Relaxed structures: CaO2

In CaO2, every O atom was replaced by S or Se. Each began in the structure of CaO2, and the atoms and the lattice relaxed within its symmetry.

CaO2 (C2/c), relaxed in LDA (VASP):
{"group": "C2/c", "cell": {"a": 6.924, "b": 3.508, "c": 6.554, "beta": 118.43}, "sites": [["Ca", "4e", 0, 0.1576, 0.75], ["O", "8f", 0.1658, 0.3456, 0.5204]]}

CaO2 (C2/c), relaxed in r2SCAN+D3(BJ)-ATM (our DFT code):
{"group": "C2/c", "cell": {"a": 7.065, "b": 3.546, "c": 6.668, "beta": 118.86}, "sites": [["Ca", "4e", 0, 0.158, 0.75], ["O", "8f", 0.1662, 0.3433, 0.5201]]}

CaO2 (C2/c), relaxed in mBEEF (VASP):
{"group": "C2/c", "cell": {"a": 7.2, "b": 3.617, "c": 6.776, "beta": 118.58}, "sites": [["Ca", "4e", 0, 0.1571, 0.75], ["O", "8f", 0.1658, 0.3439, 0.5184]]}

CaO2 (C2/c), relaxed in SOGGA11-X (VASP):
{"group": "C2/c", "cell": {"a": 7.122, "b": 3.577, "c": 6.683, "beta": 118.45}, "sites": [["Ca", "4e", 0, 0.1605, 0.75], ["O", "8f", 0.1668, 0.3423, 0.5177]]}

CaS2 (C2/c), relaxed in r2SCAN (our DFT code):
{"group": "C2/c", "cell": {"a": 8.841, "b": 4.347, "c": 8.016, "beta": 119.55}, "sites": [["Ca", "4e", 0, 0.1341, 0.75], ["S", "8f", 0.1599, 0.3698, 0.527]]}

CaS2 (C2/c), relaxed in LDA (VASP):
{"group": "C2/c", "cell": {"a": 8.576, "b": 4.253, "c": 7.766, "beta": 118.99}, "sites": [["Ca", "4e", 0, 0.1286, 0.75], ["S", "8f", 0.1581, 0.3749, 0.5292]]}

CaS2 (C2/c), relaxed in r2SCAN+D3(BJ)-ATM (our DFT code):
{"group": "C2/c", "cell": {"a": 8.8, "b": 4.32, "c": 7.95, "beta": 119.41}, "sites": [["Ca", "4e", 0, 0.1329, 0.75], ["S", "8f", 0.1597, 0.3703, 0.5275]]}

CaS2 (C2/c), relaxed in mBEEF (VASP):
{"group": "C2/c", "cell": {"a": 8.899, "b": 4.408, "c": 8.172, "beta": 119.6}, "sites": [["Ca", "4e", 0, 0.1403, 0.75], ["S", "8f", 0.1602, 0.366, 0.5241]]}

CaS2 (C2/c), relaxed in SOGGA11-X (VASP):
{"group": "C2/c", "cell": {"a": 8.983, "b": 4.355, "c": 8.119, "beta": 120.15}, "sites": [["Ca", "4e", 0, 0.1369, 0.75], ["S", "8f", 0.1613, 0.3654, 0.524]]}

CaSe2 (C2/c), relaxed in r2SCAN (our DFT code):
{"group": "C2/c", "cell": {"a": 9.397, "b": 4.553, "c": 8.451, "beta": 120.74}, "sites": [["Ca", "4e", 0, 0.1272, 0.75], ["Se", "8f", 0.1548, 0.3809, 0.5336]]}

CaSe2 (C2/c), relaxed in r2SCAN+D3(BJ)-ATM (our DFT code):
{"group": "C2/c", "cell": {"a": 9.356, "b": 4.519, "c": 8.377, "beta": 120.62}, "sites": [["Ca", "4e", 0, 0.1254, 0.75], ["Se", "8f", 0.1544, 0.3814, 0.5341]]}

CaSe2 (C2/c), relaxed in SOGGA11-X (VASP):
{"group": "C2/c", "cell": {"a": 9.619, "b": 4.55, "c": 8.647, "beta": 122.08}, "sites": [["Ca", "4e", 0, 0.1317, 0.75], ["Se", "8f", 0.1585, 0.3761, 0.5296]]}
